Relaxed structures from a DFT study of interstitial F in GeO2 (P3121)

They can include metastable forms and reference structures, such as a clean host or a free molecule. Learned potentials proposed many of the starting structures, and made any amorphous part.

A periodic cell (FGe24O48, charge +3), relaxed in DD-RSH-CAM:
73
Lattice="-4.9875 -8.6387 0 -9.9751 0 0 0 0 -11.3487" pbc="T T T"
Ge -6.034 -2.005 -11.344
Ge -13.65 -6.407 -11.169
O -8.945 -4.726 -10.816
O -6.715 -0.532 -10.774
O -1.616 -0.389 -10.849
O -4.154 -4.859 -10.7
O -11.021 -6.534 -10.506
F -8.445 -7.355 -10.1
O -11.027 -2.924 -10.141
O -6.165 -3.082 -10.015
O -13.649 -7.496 -9.874
O -11.245 -5.623 -9.564
Ge -10.088 -4.235 -9.624
Ge -5.195 -4.346 -9.414
Ge -7.675 -0.193 -9.398
Ge -2.506 -0.165 -9.432
O -3.665 -1.301 -8.973
O -6.21 -5.635 -8.915
O -8.713 -1.465 -8.919
O -11.652 -8.467 -8.051
O -6.737 -8.172 -8.074
O -9.37 -3.989 -8.103
O -4.247 -3.865 -8.07
Ge -3.64 -2.348 -7.58
Ge -6.172 -6.641 -7.523
Ge -8.708 -2.492 -7.534
O -7.104 -2.722 -6.954
O -2.047 -2.531 -7.009
O -4.595 -6.889 -6.918
O -9.575 -7.255 -6.662
Ge -11.216 -7.663 -6.633
O -7.128 -6.001 -6.261
O -4.61 -1.651 -6.338
O -9.53 -1.778 -6.218
O -12.059 -6.296 -6.082
Ge -6.145 -2.051 -5.724
Ge -1.169 -1.936 -5.655
Ge -3.735 -6.248 -5.594
Ge -8.64 -6.318 -5.539
O -6.676 -0.323 -5.309
O -9.355 -4.823 -5.114
O -4.21 -4.687 -5.107
O -1.756 -0.412 -5.135
O -11.226 -2.985 -4.292
O -6.15 -2.923 -4.267
O -13.759 -7.344 -4.244
O -8.57 -7.238 -4.088
Ge -12.658 -8.557 -3.802
Ge -7.599 -8.607 -3.715
Ge -10.209 -4.242 -3.745
Ge -5.143 -4.224 -3.73
O -8.455 -1.352 -3.381
O -6.072 -5.579 -3.234
O -3.673 -1.197 -3.179
O -11.217 -5.471 -3.033
O -11.591 -8.147 -2.512
O -9.147 -3.833 -2.453
O -6.503 -8.215 -2.437
O -4.172 -3.807 -2.393
Ge -5.884 -6.699 -1.96
Ge -8.456 -2.343 -1.963
Ge -10.929 -6.701 -1.919
Ge -3.56 -2.296 -1.868
O -6.882 -2.618 -1.362
O -1.924 -2.527 -1.406
O -9.369 -6.937 -1.281
O -4.276 -6.895 -1.336
O -9.368 -1.6 -0.704
O -6.757 -6.118 -0.565
O -4.421 -1.715 -0.497
O -11.832 -6.223 -0.304
Ge -10.96 -1.865 -0.151
Ge -8.377 -6.159 -0.141

A periodic cell (FGe24O48, charge +1), relaxed in r2SCAN:
73
Lattice="-4.9875 -8.6387 0 -9.9751 0 0 0 0 -11.3487" pbc="T T T"
Ge -1.186 -1.859 -11.303
O -4.345 -4.788 -10.909
O -9.324 -4.677 -10.879
O -6.799 -0.428 -10.846
O -1.687 -0.238 -10.8
F -9.06 -7.545 -10.405
O -6.514 -3.156 -10.049
O -13.796 -7.33 -9.919
O -11.383 -2.974 -9.942
Ge -10.335 -4.308 -9.466
Ge -5.319 -4.322 -9.545
O -7.426 -6.423 -9.392
Ge -7.782 -0.038 -9.435
Ge -7.539 -8.378 -9.345
O -11.298 -5.709 -9.015
O -8.849 -1.348 -8.959
O -3.733 -1.011 -8.929
O -6.185 -5.872 -8.819
O -4.356 -3.802 -8.185
O -9.313 -3.973 -8.071
O -11.739 -8.303 -8.047
O -6.478 -8.445 -7.901
Ge -3.671 -2.241 -7.653
Ge -11.085 -6.736 -7.591
Ge -8.683 -2.411 -7.559
O -9.382 -6.951 -7.158
Ge -5.976 -6.915 -7.236
O -7.001 -2.657 -7.104
O -2.051 -2.654 -7.1
O -4.268 -6.844 -6.995
O -9.513 -1.716 -6.168
O -4.515 -1.645 -6.224
O -11.779 -6.003 -6.137
O -6.942 -6.037 -6.092
Ge -8.657 -6.274 -5.688
Ge -1.22 -1.956 -5.705
Ge -6.171 -1.946 -5.716
Ge -13.425 -6.179 -5.553
O -9.249 -4.696 -5.193
O -4.176 -4.63 -5.171
O -6.843 -0.397 -5.217
O -1.829 -0.379 -5.187
O -8.897 -7.352 -4.318
O -11.367 -3.013 -4.304
O -6.32 -3.004 -4.311
O -13.768 -7.285 -4.229
Ge -10.318 -4.339 -3.827
Ge -5.252 -4.301 -3.801
Ge -7.812 -0.056 -3.786
Ge -2.86 -0.026 -3.787
O -11.406 -5.654 -3.37
O -6.263 -5.678 -3.373
O -8.913 -1.337 -3.305
O -3.906 -1.339 -3.265
O -11.768 -8.326 -2.398
O -6.838 -8.271 -2.394
O -9.361 -3.976 -2.383
O -4.28 -3.97 -2.365
Ge -11.194 -6.72 -1.98
Ge -6.127 -6.725 -1.967
Ge -8.734 -2.4 -1.906
Ge -3.685 -2.392 -1.86
O -9.481 -6.86 -1.58
O -7.039 -2.632 -1.479
O -4.493 -7.045 -1.402
O -2.002 -2.517 -1.373
O -6.991 -5.959 -0.614
O -11.967 -6.066 -0.53
O -9.478 -1.723 -0.456
O -4.535 -1.824 -0.419
Ge -8.676 -6.137 -0.208
Ge -13.627 -6.347 -0.02
Ge -6.244 -1.999 -0.046

A periodic cell (FGe24O48, charge -1), relaxed in DD-RSH-CAM:
73
Lattice="-4.9875 -8.6387 0 -9.9751 0 0 0 0 -11.3487" pbc="T T T"
F -10.497 -7.238 -11.262
O -6.98 -0.65 -10.856
O -9.262 -4.793 -10.824
O -4.3 -4.752 -10.843
O -1.756 -0.473 -10.8
O -13.568 -7.238 -10.061
O -6.244 -3.089 -9.964
O -11.216 -3.032 -10.01
O -8.507 -7.236 -9.885
Ge -12.704 -8.599 -9.488
Ge -5.209 -4.354 -9.45
Ge -10.181 -4.297 -9.481
Ge -7.641 -8.61 -9.423
O -11.211 -5.516 -8.862
O -3.706 -1.226 -8.891
O -6.137 -5.646 -8.839
O -8.791 -1.116 -8.803
O -11.646 -8.164 -8.202
O -9.187 -3.785 -8.171
O -6.629 -8.248 -8.075
O -4.213 -3.845 -8.144
Ge -11.085 -6.661 -7.6
Ge -8.635 -2.286 -7.558
Ge -3.627 -2.337 -7.587
Ge -6.064 -6.73 -7.517
O -9.477 -6.886 -7.058
O -2.017 -2.56 -7.048
O -7.017 -2.493 -7.023
O -4.466 -6.958 -6.944
O -11.964 -6.09 -6.233
O -6.981 -6.116 -6.199
O -9.51 -1.787 -6.168
O -4.507 -1.774 -6.22
Ge -8.607 -6.315 -5.692
Ge -11.131 -2.01 -5.667
Ge -6.116 -1.968 -5.657
Ge -13.546 -6.319 -5.62
O -9.189 -4.807 -5.133
O -4.242 -4.832 -5.095
O -1.743 -0.517 -5.075
O -6.659 -0.464 -5.045
O -8.744 -7.448 -4.418
O -11.269 -3.151 -4.4
O -6.227 -3.1 -4.37
O -13.603 -7.368 -4.269
Ge -10.241 -4.406 -3.822
Ge -5.245 -4.375 -3.773
Ge -2.754 -0.03 -3.772
Ge -12.58 -8.611 -3.68
O -11.2 -5.717 -3.33
O -6.253 -5.634 -3.206
O -3.773 -1.298 -3.222
O -8.629 -1.242 -3.181
O -9.329 -3.812 -2.502
O -6.791 -8.196 -2.43
O -4.296 -3.872 -2.434
O -11.616 -8.176 -2.331
Ge -8.647 -2.38 -1.9
Ge -3.696 -2.37 -1.88
Ge -6.226 -6.684 -1.829
Ge -11.002 -6.632 -1.82
O -9.274 -6.52 -1.712
O -4.606 -6.95 -1.317
O -7.06 -2.731 -1.343
O -2.086 -2.56 -1.341
O -12.166 -5.754 -0.871
O -9.541 -1.771 -0.565
O -7.076 -6.131 -0.465
O -4.608 -1.772 -0.549
Ge -3.637 -6.217 -0.105
Ge -8.779 -6.369 -0.031
Ge -6.207 -2.077 -0.003
Ge -1.17 -1.979 -0.013

A periodic cell (FGe24O48, atomic moments summing to 0.9 μB), relaxed in r2SCAN:
73
Lattice="-4.9875 -8.6387 0 -9.9751 0 0 0 0 -11.3487" pbc="T T T"
Ge -13.552 -6.261 -11.337
Ge -6.154 -1.983 -11.327
Ge -1.219 -1.899 -11.297
O -4.148 -4.666 -10.854
O -9.27 -4.541 -10.94
O -6.892 -0.452 -10.886
O -1.925 -0.345 -10.856
F -9.634 -8.135 -9.884
O -13.786 -7.302 -9.929
O -6.275 -3.055 -9.923
O -11.284 -2.96 -9.884
O -8.067 -6.74 -9.816
Ge -10.224 -4.293 -9.462
Ge -5.164 -4.334 -9.446
Ge -7.804 -0.03 -9.443
Ge -2.937 0 -9.432
O -6.133 -5.752 -9.025
O -11.209 -5.679 -9.007
O -3.653 -1.561 -8.967
O -8.852 -1.345 -8.925
O -9.171 -3.992 -8.076
O -11.791 -8.294 -8.039
O -6.867 -8.323 -8.021
O -4.216 -4.058 -7.986
Ge -6.128 -6.787 -7.58
Ge -11.092 -6.742 -7.599
Ge -3.538 -2.499 -7.5
Ge -8.588 -2.416 -7.544
O -9.436 -7.026 -7.074
O -6.896 -2.601 -7.101
O -4.484 -7.065 -7.01
O -1.884 -2.758 -6.966
O -6.97 -5.966 -6.261
O -11.92 -6.042 -6.208
O -4.391 -1.728 -6.154
O -9.378 -1.77 -6.104
Ge -13.577 -6.301 -5.682
Ge -8.607 -6.282 -5.699
Ge -6.076 -1.931 -5.689
Ge -11.051 -1.986 -5.603
O -9.268 -4.728 -5.196
O -4.162 -4.692 -5.221
O -6.689 -0.371 -5.16
O -1.702 -0.402 -5.153
O -8.733 -7.313 -4.267
O -6.281 -3.015 -4.308
O -13.698 -7.307 -4.234
O -11.25 -3.009 -4.176
Ge -5.212 -4.331 -3.851
Ge -10.218 -4.369 -3.751
Ge -2.724 -0.017 -3.763
Ge -7.684 -0.013 -3.743
O -6.175 -5.752 -3.463
O -8.767 -1.313 -3.259
O -3.776 -1.341 -3.279
O -11.207 -5.727 -3.242
O -6.72 -8.259 -2.352
O -9.201 -3.971 -2.366
O -4.281 -3.972 -2.394
O -11.631 -8.326 -2.347
Ge -6.023 -6.687 -1.978
Ge -3.65 -2.411 -1.877
Ge -11.018 -6.763 -1.823
Ge -8.666 -2.37 -1.846
O -4.387 -6.956 -1.396
O -7.005 -2.67 -1.357
O -9.349 -6.981 -1.262
O -2.001 -2.673 -1.333
O -6.844 -5.75 -0.717
O -11.868 -6.063 -0.45
O -4.502 -1.712 -0.502
O -9.535 -1.638 -0.494
Ge -8.457 -6.008 -0.097

A periodic cell (FGe24O48, atomic moments summing to 0.9 μB), relaxed in r2SCAN:
73
Lattice="-4.9875 -8.6387 0 -9.9751 0 0 0 0 -11.3487" pbc="T T T"
Ge -3.519 -6.094 -11.324
Ge -6.161 -2 -11.336
Ge -1.113 -1.864 -11.334
O -9.287 -4.728 -10.899
O -4.514 -4.695 -10.858
O -6.903 -0.449 -10.916
O -1.724 -0.298 -10.816
O -8.847 -7.338 -9.966
O -13.751 -7.168 -9.914
O -6.396 -2.959 -9.877
O -11.263 -2.919 -9.931
Ge -12.79 -8.576 -9.472
Ge -10.267 -4.3 -9.491
Ge -7.772 -8.631 -9.436
Ge -5.384 -4.325 -9.391
O -11.34 -5.592 -8.967
O -3.79 -1.366 -8.993
O -6.433 -5.629 -8.857
O -8.862 -1.223 -8.902
O -11.657 -8.258 -8.153
O -9.247 -3.934 -8.1
O -6.817 -8.272 -7.995
O -4.289 -3.972 -8.046
Ge -11.112 -6.683 -7.591
Ge -8.643 -2.37 -7.573
Ge -3.622 -2.412 -7.58
Ge -6.169 -6.715 -7.494
O -9.436 -6.887 -7.088
O -6.971 -2.688 -7.111
O -1.965 -2.661 -7.05
O -4.485 -6.964 -7.044
O -11.943 -6.06 -6.159
O -4.459 -1.692 -6.199
O -6.957 -6.033 -6.067
O -9.455 -1.763 -6.125
Ge -3.642 -6.27 -5.655
Ge -6.133 -1.958 -5.742
Ge -8.651 -6.245 -5.643
Ge -1.157 -1.978 -5.634
O -6.879 -0.412 -5.354
O -4.26 -4.696 -5.171
O -1.74 -0.388 -5.15
O -9.332 -4.708 -5.133
O -8.813 -7.324 -4.257
O -6.287 -2.945 -4.286
O -13.769 -7.327 -4.244
O -11.371 -3.041 -4.238
Ge -7.767 -0.077 -3.869
Ge -5.251 -4.272 -3.769
Ge -7.694 -8.587 -3.737
Ge -10.322 -4.353 -3.715
O -8.815 -1.361 -3.287
O -11.344 -5.69 -3.154
O -6.3 -5.57 -3.225
O -3.796 -1.238 -3.248
O -11.533 -8.475 -2.608
O -6.625 -8.202 -2.386
O -4.218 -3.886 -2.394
O -9.291 -3.968 -2.342
Ge -10.95 -6.949 -1.989
Ge -8.621 -2.411 -1.879
Ge -3.628 -2.319 -1.869
Ge -6.022 -6.635 -1.84
O -9.273 -6.978 -1.484
O -4.324 -6.799 -1.399
O -6.955 -2.713 -1.395
O -1.933 -2.445 -1.429
O -9.407 -1.687 -0.473
O -4.498 -1.679 -0.465
O -11.778 -6.92 -0.359
O -6.897 -6.028 -0.427
F -12.202 -4.867 -0.428
Ge -8.581 -6.276 -0.005
